Relaxed structures: AuCu2Sn3

Biaxial strain was applied to AuCu2Sn3 in the (001) plane. Positive strain is tensile. Indices refer to the conventional cell of the ordered crystal (Cm). On the hexagonal axes of the simpler crystal in which Cu and Au aren't told apart, (001) is of the type {10-11}. The atoms and the rest of the lattice relaxed, so that the only stress is the imposed one.

AuCu2Sn3 (Cm), relaxed in r2SCAN:
{"group": "Cm", "cell": {"a": 12.691, "b": 4.236, "c": 8.976, "beta": 90.48}, "sites": [["Au", "2a", 0.0032, 0.5, 0.4866], ["Au", "2a", 0.3265, 0, 0.6721], ["Cu", "2a", 0.1617, 0, 0.8463], ["Cu", "2a", 0.1758, 0.5, 0.3272], ["Cu", "2a", 0.335, 0.5, 0.1654], ["Cu", "2a", 0.4975, 0.5, 0.0001], ["Sn", "2a", 0.0359, 0, 0.2889], ["Sn", "2a", 0.1377, 0.5, 0.0261], ["Sn", "2a", 0.1881, 0.5, 0.6493], ["Sn", "2a", 0.3021, 0, 0.3494], ["Sn", "2a", 0.3621, 0, 0.9848], ["Sn", "2a", 0.4744, 0.5, 0.7038]]}

AuCu2Sn3 (Cm), relaxed in r2SCAN+D3(BJ):
{"group": "Cm", "cell": {"a": 12.615, "b": 4.205, "c": 8.915, "beta": 90.53}, "sites": [["Au", "2a", 0.0029, 0.5, 0.4864], ["Au", "2a", 0.3266, 0, 0.6721], ["Cu", "2a", 0.1618, 0, 0.8465], ["Cu", "2a", 0.1758, 0.5, 0.3277], ["Cu", "2a", 0.3351, 0.5, 0.1655], ["Cu", "2a", 0.4974, 0.5, 0.9998], ["Sn", "2a", 0.0362, 0, 0.2884], ["Sn", "2a", 0.1377, 0.5, 0.0265], ["Sn", "2a", 0.1879, 0.5, 0.6493], ["Sn", "2a", 0.3019, 0, 0.3494], ["Sn", "2a", 0.3619, 0, 0.985], ["Sn", "2a", 0.4747, 0.5, 0.7037]]}

AuCu2Sn3 (Cm), -1.5% biaxial strain in the (001) plane, relaxed in r2SCAN:
{"group": "Cm", "cell": {"a": 12.502, "b": 4.171, "c": 9.123, "beta": 90.25}, "sites": [["Au", "2a", 0.0031, 0.5, 0.4862], ["Au", "2a", 0.3279, 0, 0.6735], ["Cu", "2a", 0.1623, 0, 0.8467], ["Cu", "2a", 0.1746, 0.5, 0.3253], ["Cu", "2a", 0.335, 0.5, 0.1654], ["Cu", "2a", 0.4975, 0.5, 0.0002], ["Sn", "2a", 0.0341, 0, 0.2866], ["Sn", "2a", 0.139, 0.5, 0.028], ["Sn", "2a", 0.1876, 0.5, 0.6471], ["Sn", "2a", 0.3024, 0, 0.3515], ["Sn", "2a", 0.36, 0, 0.9833], ["Sn", "2a", 0.4765, 0.5, 0.7062]]}

AuCu2Sn3 (Cm), -1.5% biaxial strain in the (001) plane, relaxed in PBE:
{"group": "Cm", "cell": {"a": 12.654, "b": 4.225, "c": 9.252, "beta": 90.01}, "sites": [["Au", "2a", 0.003, 0.5, 0.4862], ["Au", "2a", 0.328, 0, 0.6733], ["Cu", "2a", 0.1627, 0, 0.8469], ["Cu", "2a", 0.1745, 0.5, 0.3256], ["Cu", "2a", 0.3348, 0.5, 0.1653], ["Cu", "2a", 0.4975, 0.5, 0.0001], ["Sn", "2a", 0.0334, 0, 0.2865], ["Sn", "2a", 0.139, 0.5, 0.0282], ["Sn", "2a", 0.1877, 0.5, 0.6466], ["Sn", "2a", 0.3025, 0, 0.3518], ["Sn", "2a", 0.3603, 0, 0.9828], ["Sn", "2a", 0.4765, 0.5, 0.7065]]}

AuCu2Sn3 (Cm), -1.5% biaxial strain in the (001) plane, relaxed in r2SCAN+D3(BJ):
{"group": "Cm", "cell": {"a": 12.426, "b": 4.141, "c": 9.061, "beta": 90.27}, "sites": [["Au", "2a", 0.0028, 0.5, 0.4859], ["Au", "2a", 0.328, 0, 0.6735], ["Cu", "2a", 0.1624, 0, 0.8468], ["Cu", "2a", 0.1746, 0.5, 0.3258], ["Cu", "2a", 0.3351, 0.5, 0.1657], ["Cu", "2a", 0.4974, 0.5, 0.9999], ["Sn", "2a", 0.0343, 0, 0.2859], ["Sn", "2a", 0.1391, 0.5, 0.0284], ["Sn", "2a", 0.1874, 0.5, 0.6468], ["Sn", "2a", 0.3021, 0, 0.3518], ["Sn", "2a", 0.3599, 0, 0.9834], ["Sn", "2a", 0.4769, 0.5, 0.7061]]}

AuCu2Sn3 (Cm), -0.75% biaxial strain in the (001) plane, relaxed in r2SCAN:
{"group": "Cm", "cell": {"a": 12.597, "b": 4.203, "c": 9.051, "beta": 90.38}, "sites": [["Au", "2a", 0.0032, 0.5, 0.4864], ["Au", "2a", 0.3273, 0, 0.6728], ["Cu", "2a", 0.162, 0, 0.8465], ["Cu", "2a", 0.1752, 0.5, 0.3263], ["Cu", "2a", 0.335, 0.5, 0.1654], ["Cu", "2a", 0.4975, 0.5, 0.0001], ["Sn", "2a", 0.0349, 0, 0.2878], ["Sn", "2a", 0.1384, 0.5, 0.0271], ["Sn", "2a", 0.1879, 0.5, 0.6482], ["Sn", "2a", 0.3022, 0, 0.3505], ["Sn", "2a", 0.361, 0, 0.984], ["Sn", "2a", 0.4755, 0.5, 0.7049]]}

AuCu2Sn3 (Cm), -0.75% biaxial strain in the (001) plane, relaxed in PBE:
{"group": "Cm", "cell": {"a": 12.751, "b": 4.257, "c": 9.178, "beta": 90.13}, "sites": [["Au", "2a", 0.003, 0.5, 0.4864], ["Au", "2a", 0.3274, 0, 0.6726], ["Cu", "2a", 0.1624, 0, 0.8467], ["Cu", "2a", 0.1751, 0.5, 0.3266], ["Cu", "2a", 0.3348, 0.5, 0.1654], ["Cu", "2a", 0.4975, 0.5, 0], ["Sn", "2a", 0.0342, 0, 0.2877], ["Sn", "2a", 0.1385, 0.5, 0.0274], ["Sn", "2a", 0.1879, 0.5, 0.6477], ["Sn", "2a", 0.3024, 0, 0.351], ["Sn", "2a", 0.3612, 0, 0.9834], ["Sn", "2a", 0.4756, 0.5, 0.7052]]}

AuCu2Sn3 (Cm), -0.75% biaxial strain in the (001) plane, relaxed in r2SCAN+D3(BJ):
{"group": "Cm", "cell": {"a": 12.521, "b": 4.173, "c": 8.99, "beta": 90.42}, "sites": [["Au", "2a", 0.0028, 0.5, 0.4861], ["Au", "2a", 0.3274, 0, 0.6728], ["Cu", "2a", 0.1621, 0, 0.8466], ["Cu", "2a", 0.1752, 0.5, 0.3269], ["Cu", "2a", 0.3351, 0.5, 0.1656], ["Cu", "2a", 0.4974, 0.5, 0.9998], ["Sn", "2a", 0.0353, 0, 0.2871], ["Sn", "2a", 0.1384, 0.5, 0.0276], ["Sn", "2a", 0.1877, 0.5, 0.6479], ["Sn", "2a", 0.302, 0, 0.3507], ["Sn", "2a", 0.3608, 0, 0.9841], ["Sn", "2a", 0.4758, 0.5, 0.7048]]}

AuCu2Sn3 (Cm), +0.75% biaxial strain in the (001) plane, relaxed in r2SCAN:
{"group": "Cm", "cell": {"a": 12.788, "b": 4.267, "c": 8.909, "beta": 90.52}, "sites": [["Au", "2a", 0.0032, 0.5, 0.487], ["Au", "2a", 0.3259, 0, 0.6717], ["Cu", "2a", 0.1613, 0, 0.8458], ["Cu", "2a", 0.1762, 0.5, 0.328], ["Cu", "2a", 0.335, 0.5, 0.1653], ["Cu", "2a", 0.4977, 0.5, 0.0001], ["Sn", "2a", 0.0366, 0, 0.2901], ["Sn", "2a", 0.1371, 0.5, 0.0253], ["Sn", "2a", 0.1884, 0.5, 0.65], ["Sn", "2a", 0.3018, 0, 0.3487], ["Sn", "2a", 0.3633, 0, 0.9854], ["Sn", "2a", 0.4735, 0.5, 0.7026]]}

AuCu2Sn3 (Cm), +0.75% biaxial strain in the (001) plane, relaxed in PBE:
{"group": "Cm", "cell": {"a": 12.943, "b": 4.321, "c": 9.03, "beta": 90.35}, "sites": [["Au", "2a", 0.0029, 0.5, 0.4869], ["Au", "2a", 0.3261, 0, 0.6715], ["Cu", "2a", 0.1619, 0, 0.8461], ["Cu", "2a", 0.1759, 0.5, 0.3285], ["Cu", "2a", 0.3348, 0.5, 0.1653], ["Cu", "2a", 0.4977, 0.5, 0.9999], ["Sn", "2a", 0.0357, 0, 0.2902], ["Sn", "2a", 0.1373, 0.5, 0.0258], ["Sn", "2a", 0.1885, 0.5, 0.6493], ["Sn", "2a", 0.3017, 0, 0.349], ["Sn", "2a", 0.3636, 0, 0.9848], ["Sn", "2a", 0.474, 0.5, 0.7026]]}

AuCu2Sn3 (Cm), +0.75% biaxial strain in the (001) plane, relaxed in r2SCAN+D3(BJ):
{"group": "Cm", "cell": {"a": 12.71, "b": 4.236, "c": 8.85, "beta": 90.57}, "sites": [["Au", "2a", 0.003, 0.5, 0.4867], ["Au", "2a", 0.326, 0, 0.6716], ["Cu", "2a", 0.1614, 0, 0.8461], ["Cu", "2a", 0.1762, 0.5, 0.3284], ["Cu", "2a", 0.3352, 0.5, 0.1654], ["Cu", "2a", 0.4975, 0.5, 0.9998], ["Sn", "2a", 0.0369, 0, 0.2896], ["Sn", "2a", 0.1373, 0.5, 0.0257], ["Sn", "2a", 0.1882, 0.5, 0.65], ["Sn", "2a", 0.3017, 0, 0.3486], ["Sn", "2a", 0.3629, 0, 0.9855], ["Sn", "2a", 0.4737, 0.5, 0.7026]]}

AuCu2Sn3 (Cm), +1.5% biaxial strain in the (001) plane, relaxed in r2SCAN:
{"group": "Cm", "cell": {"a": 12.883, "b": 4.298, "c": 8.846, "beta": 90.56}, "sites": [["Au", "2a", 0.0032, 0.5, 0.4874], ["Au", "2a", 0.3254, 0, 0.6714], ["Cu", "2a", 0.1609, 0, 0.8454], ["Cu", "2a", 0.1765, 0.5, 0.3288], ["Cu", "2a", 0.335, 0.5, 0.1651], ["Cu", "2a", 0.4978, 0.5, 0.0002], ["Sn", "2a", 0.0374, 0, 0.2916], ["Sn", "2a", 0.1364, 0.5, 0.0245], ["Sn", "2a", 0.1889, 0.5, 0.6504], ["Sn", "2a", 0.3012, 0, 0.348], ["Sn", "2a", 0.3648, 0, 0.9859], ["Sn", "2a", 0.4726, 0.5, 0.7013]]}

AuCu2Sn3 (Cm), +1.5% biaxial strain in the (001) plane, relaxed in PBE:
{"group": "Cm", "cell": {"a": 13.04, "b": 4.353, "c": 8.963, "beta": 90.4}, "sites": [["Au", "2a", 0.0029, 0.5, 0.4873], ["Au", "2a", 0.3256, 0, 0.6713], ["Cu", "2a", 0.1615, 0, 0.8458], ["Cu", "2a", 0.1762, 0.5, 0.3292], ["Cu", "2a", 0.3348, 0.5, 0.165], ["Cu", "2a", 0.4979, 0.5, 0], ["Sn", "2a", 0.0364, 0, 0.2916], ["Sn", "2a", 0.1365, 0.5, 0.0252], ["Sn", "2a", 0.189, 0.5, 0.6496], ["Sn", "2a", 0.3012, 0, 0.3483], ["Sn", "2a", 0.365, 0, 0.9853], ["Sn", "2a", 0.4732, 0.5, 0.7013]]}

AuCu2Sn3 (Cm), +1.5% biaxial strain in the (001) plane, relaxed in r2SCAN+D3(BJ):
{"group": "Cm", "cell": {"a": 12.805, "b": 4.267, "c": 8.79, "beta": 90.61}, "sites": [["Au", "2a", 0.0029, 0.5, 0.487], ["Au", "2a", 0.3254, 0, 0.6713], ["Cu", "2a", 0.161, 0, 0.8457], ["Cu", "2a", 0.1765, 0.5, 0.3291], ["Cu", "2a", 0.3352, 0.5, 0.1652], ["Cu", "2a", 0.4977, 0.5, 0.9999], ["Sn", "2a", 0.0377, 0, 0.2911], ["Sn", "2a", 0.1367, 0.5, 0.0249], ["Sn", "2a", 0.1887, 0.5, 0.6505], ["Sn", "2a", 0.3011, 0, 0.3479], ["Sn", "2a", 0.3642, 0, 0.986], ["Sn", "2a", 0.4729, 0.5, 0.7012]]}

AuCu2Sn3 (Cm), +1.5% biaxial strain in the (001) plane, other dimensions held, relaxed in r2SCAN:
{"group": "Cm", "cell": {"a": 12.883, "b": 4.298, "c": 8.976, "beta": 90.48}, "sites": [["Au", "2a", 0.0035, 0.5, 0.4873], ["Au", "2a", 0.3258, 0, 0.6718], ["Cu", "2a", 0.1611, 0, 0.8455], ["Cu", "2a", 0.1761, 0.5, 0.3275], ["Cu", "2a", 0.3349, 0.5, 0.1652], ["Cu", "2a", 0.4979, 0.5, 0.0004], ["Sn", "2a", 0.0363, 0, 0.2906], ["Sn", "2a", 0.137, 0.5, 0.0249], ["Sn", "2a", 0.1887, 0.5, 0.6499], ["Sn", "2a", 0.3019, 0, 0.3488], ["Sn", "2a", 0.3637, 0, 0.9853], ["Sn", "2a", 0.4731, 0.5, 0.7028]]}

AuCu2Sn3 (Cm), +1.5% biaxial strain in the (001) plane, other dimensions held, relaxed in PBE:
{"group": "Cm", "cell": {"a": 13.04, "b": 4.353, "c": 9.103, "beta": 90.25}, "sites": [["Au", "2a", 0.0032, 0.5, 0.4872], ["Au", "2a", 0.3261, 0, 0.6718], ["Cu", "2a", 0.1616, 0, 0.8457], ["Cu", "2a", 0.1759, 0.5, 0.3279], ["Cu", "2a", 0.3348, 0.5, 0.1653], ["Cu", "2a", 0.4978, 0.5, 0.0002], ["Sn", "2a", 0.0353, 0, 0.2905], ["Sn", "2a", 0.1373, 0.5, 0.0254], ["Sn", "2a", 0.1887, 0.5, 0.6491], ["Sn", "2a", 0.3019, 0, 0.3492], ["Sn", "2a", 0.3638, 0, 0.9848], ["Sn", "2a", 0.4737, 0.5, 0.7028]]}

AuCu2Sn3 (Cm), +1.5% biaxial strain in the (001) plane, other dimensions held, relaxed in r2SCAN+D3(BJ):
{"group": "Cm", "cell": {"a": 12.805, "b": 4.267, "c": 8.915, "beta": 90.53}, "sites": [["Au", "2a", 0.0033, 0.5, 0.487], ["Au", "2a", 0.3259, 0, 0.6717], ["Cu", "2a", 0.1612, 0, 0.8458], ["Cu", "2a", 0.1762, 0.5, 0.3279], ["Cu", "2a", 0.335, 0.5, 0.1653], ["Cu", "2a", 0.4977, 0.5, 0.0001], ["Sn", "2a", 0.0366, 0, 0.2901], ["Sn", "2a", 0.1371, 0.5, 0.0253], ["Sn", "2a", 0.1884, 0.5, 0.65], ["Sn", "2a", 0.3018, 0, 0.3487], ["Sn", "2a", 0.3633, 0, 0.9854], ["Sn", "2a", 0.4734, 0.5, 0.7027]]}
